Relaxed structures: Hg4ZnS4Se

In Hg4ZnS4Se, every Zn atom was replaced by Be or Mg. Each began in the structure of Hg4ZnS4Se, and the atoms and the lattice relaxed within its symmetry.

Hg4ZnS4Se (R3m), relaxed in PBEsol+D3(BJ) (VASP):
{"group": "R3m", "cell": {"a": 4.083, "c": 50.172}, "sites": [["Hg", "3a", 0, 0, 0.4004], ["Hg", "3a", 0, 0, 0.5982], ["Hg", "3a", 0, 0, 0.8017], ["Hg", "3a", 0, 0, 0.9992], ["S", "3a", 0, 0, 0.0492], ["S", "3a", 0, 0, 0.2473], ["S", "3a", 0, 0, 0.4504], ["S", "3a", 0, 0, 0.6481], ["Se", "3a", 0, 0, 0.8539], ["Zn", "3a", 0, 0, 0.2015]]}

Hg4ZnS4Se (R3m), relaxed in mBEEF (VASP):
{"group": "R3m", "cell": {"a": 4.164, "c": 51.099}, "sites": [["Hg", "3a", 0, 0, 0.4004], ["Hg", "3a", 0, 0, 0.5984], ["Hg", "3a", 0, 0, 0.8015], ["Hg", "3a", 0, 0, 0.9994], ["S", "3a", 0, 0, 0.0494], ["S", "3a", 0, 0, 0.2473], ["S", "3a", 0, 0, 0.4503], ["S", "3a", 0, 0, 0.6484], ["Se", "3a", 0, 0, 0.8533], ["Zn", "3a", 0, 0, 0.2014]]}

Hg4ZnS4Se (R3m), relaxed in HSE06 (our DFT code):
{"group": "R3m", "cell": {"a": 4.154, "c": 50.947}, "sites": [["Hg", "3a", 0, 0, 0.0008], ["Hg", "3a", 0, 0, 0.1987], ["Hg", "3a", 0, 0, 0.4017], ["Hg", "3a", 0, 0, 0.5998], ["S", "3a", 0, 0, 0.3516], ["S", "3a", 0, 0, 0.5497], ["S", "3a", 0, 0, 0.7523], ["S", "3a", 0, 0, 0.9507], ["Se", "3a", 0, 0, 0.1465], ["Zn", "3a", 0, 0, 0.7983]]}

Hg4ZnS4Se (R3m), relaxed in HISS (our DFT code):
{"group": "R3m", "cell": {"a": 4.124, "c": 50.611}, "sites": [["Hg", "3a", 0, 0, 0.0007], ["Hg", "3a", 0, 0, 0.1986], ["Hg", "3a", 0, 0, 0.4017], ["Hg", "3a", 0, 0, 0.5998], ["S", "3a", 0, 0, 0.3516], ["S", "3a", 0, 0, 0.5497], ["S", "3a", 0, 0, 0.7523], ["S", "3a", 0, 0, 0.9507], ["Se", "3a", 0, 0, 0.1465], ["Zn", "3a", 0, 0, 0.7983]]}

Hg4BeS4Se (R3m), relaxed in r2SCAN (our DFT code):
{"group": "R3m", "cell": {"a": 4.061, "c": 50.779}, "sites": [["Be", "3a", 0, 0, 0.7974], ["Hg", "3a", 0, 0, 0.0009], ["Hg", "3a", 0, 0, 0.1949], ["Hg", "3a", 0, 0, 0.4038], ["Hg", "3a", 0, 0, 0.598], ["S", "3a", 0, 0, 0.3545], ["S", "3a", 0, 0, 0.5487], ["S", "3a", 0, 0, 0.757], ["S", "3a", 0, 0, 0.9516], ["Se", "3a", 0, 0, 0.1432]]}

Hg4BeS4Se (R3m), relaxed in PBEsol (our DFT code):
{"group": "R3m", "cell": {"a": 4.035, "c": 50.183}, "sites": [["Be", "3a", 0, 0, 0.7976], ["Hg", "3a", 0, 0, 0.0011], ["Hg", "3a", 0, 0, 0.1951], ["Hg", "3a", 0, 0, 0.404], ["Hg", "3a", 0, 0, 0.5982], ["S", "3a", 0, 0, 0.3543], ["S", "3a", 0, 0, 0.5485], ["S", "3a", 0, 0, 0.7568], ["S", "3a", 0, 0, 0.9514], ["Se", "3a", 0, 0, 0.143]]}

Hg4BeS4Se (R3m), relaxed in mBEEF (VASP):
{"group": "R3m", "cell": {"a": 4.078, "c": 50.587}, "sites": [["Be", "3a", 0, 0, 0.2027], ["Hg", "3a", 0, 0, 0.4018], ["Hg", "3a", 0, 0, 0.5961], ["Hg", "3a", 0, 0, 0.805], ["Hg", "3a", 0, 0, 0.999], ["S", "3a", 0, 0, 0.0486], ["S", "3a", 0, 0, 0.2431], ["S", "3a", 0, 0, 0.4514], ["S", "3a", 0, 0, 0.6457], ["Se", "3a", 0, 0, 0.8567]]}

Hg4BeS4Se (R3m), relaxed in HSE06 (our DFT code):
{"group": "R3m", "cell": {"a": 4.068, "c": 50.492}, "sites": [["Be", "3a", 0, 0, 0.2027], ["Hg", "3a", 0, 0, 0.4017], ["Hg", "3a", 0, 0, 0.596], ["Hg", "3a", 0, 0, 0.8048], ["Hg", "3a", 0, 0, 0.9989], ["S", "3a", 0, 0, 0.0486], ["S", "3a", 0, 0, 0.2433], ["S", "3a", 0, 0, 0.4515], ["S", "3a", 0, 0, 0.6457], ["Se", "3a", 0, 0, 0.8569]]}

Hg4MgS4Se (R3m), relaxed in r2SCAN (our DFT code):
{"group": "R3m", "cell": {"a": 4.201, "c": 51.111}, "sites": [["Hg", "3a", 0, 0, 0.0007], ["Hg", "3a", 0, 0, 0.2001], ["Hg", "3a", 0, 0, 0.4007], ["Hg", "3a", 0, 0, 0.6005], ["Mg", "3a", 0, 0, 0.7985], ["S", "3a", 0, 0, 0.3505], ["S", "3a", 0, 0, 0.5503], ["S", "3a", 0, 0, 0.7506], ["S", "3a", 0, 0, 0.9504], ["Se", "3a", 0, 0, 0.1478]]}

Hg4MgS4Se (R3m), relaxed in PBEsol (our DFT code):
{"group": "R3m", "cell": {"a": 4.171, "c": 50.704}, "sites": [["Hg", "3a", 0, 0, 0.3994], ["Hg", "3a", 0, 0, 0.5995], ["Hg", "3a", 0, 0, 0.7995], ["Hg", "3a", 0, 0, 0.9993], ["Mg", "3a", 0, 0, 0.2017], ["S", "3a", 0, 0, 0.0496], ["S", "3a", 0, 0, 0.25], ["S", "3a", 0, 0, 0.4496], ["S", "3a", 0, 0, 0.6496], ["Se", "3a", 0, 0, 0.8518]]}

Hg4MgS4Se (R3m), relaxed in PBEsol+D3(BJ) (VASP):
{"group": "R3m", "cell": {"a": 4.139, "c": 50.241}, "sites": [["Hg", "3a", 0, 0, 0.0007], ["Hg", "3a", 0, 0, 0.2003], ["Hg", "3a", 0, 0, 0.4007], ["Hg", "3a", 0, 0, 0.6006], ["Mg", "3a", 0, 0, 0.7984], ["S", "3a", 0, 0, 0.3504], ["S", "3a", 0, 0, 0.5503], ["S", "3a", 0, 0, 0.7502], ["S", "3a", 0, 0, 0.9504], ["Se", "3a", 0, 0, 0.1479]]}

Hg4MgS4Se (R3m), relaxed in r2SCAN+rVV10 (our DFT code):
{"group": "R3m", "cell": {"a": 4.18, "c": 50.834}, "sites": [["Hg", "3a", 0, 0, 0.0007], ["Hg", "3a", 0, 0, 0.2002], ["Hg", "3a", 0, 0, 0.4006], ["Hg", "3a", 0, 0, 0.6005], ["Mg", "3a", 0, 0, 0.7985], ["S", "3a", 0, 0, 0.3505], ["S", "3a", 0, 0, 0.5503], ["S", "3a", 0, 0, 0.7505], ["S", "3a", 0, 0, 0.9504], ["Se", "3a", 0, 0, 0.1478]]}

Hg4MgS4Se (R3m), relaxed in mBEEF (VASP):
{"group": "R3m", "cell": {"a": 4.207, "c": 51.218}, "sites": [["Hg", "3a", 0, 0, 0.3997], ["Hg", "3a", 0, 0, 0.5993], ["Hg", "3a", 0, 0, 0.8002], ["Hg", "3a", 0, 0, 0.9994], ["Mg", "3a", 0, 0, 0.2014], ["S", "3a", 0, 0, 0.0495], ["S", "3a", 0, 0, 0.2492], ["S", "3a", 0, 0, 0.4498], ["S", "3a", 0, 0, 0.6493], ["Se", "3a", 0, 0, 0.8522]]}

Hg4MgS4Se (R3m), relaxed in HSE06 (our DFT code):
{"group": "R3m", "cell": {"a": 4.197, "c": 51.13}, "sites": [["Hg", "3a", 0, 0, 0.3995], ["Hg", "3a", 0, 0, 0.5994], ["Hg", "3a", 0, 0, 0.7998], ["Hg", "3a", 0, 0, 0.9994], ["Mg", "3a", 0, 0, 0.2016], ["S", "3a", 0, 0, 0.0495], ["S", "3a", 0, 0, 0.2496], ["S", "3a", 0, 0, 0.4496], ["S", "3a", 0, 0, 0.6495], ["Se", "3a", 0, 0, 0.852]]}

Hg4MgS4Se (R3m), relaxed in HISS (our DFT code):
{"group": "R3m", "cell": {"a": 4.169, "c": 50.815}, "sites": [["Hg", "3a", 0, 0, 0.0006], ["Hg", "3a", 0, 0, 0.2004], ["Hg", "3a", 0, 0, 0.4004], ["Hg", "3a", 0, 0, 0.6005], ["Mg", "3a", 0, 0, 0.7983], ["S", "3a", 0, 0, 0.3504], ["S", "3a", 0, 0, 0.5505], ["S", "3a", 0, 0, 0.7503], ["S", "3a", 0, 0, 0.9504], ["Se", "3a", 0, 0, 0.1482]]}
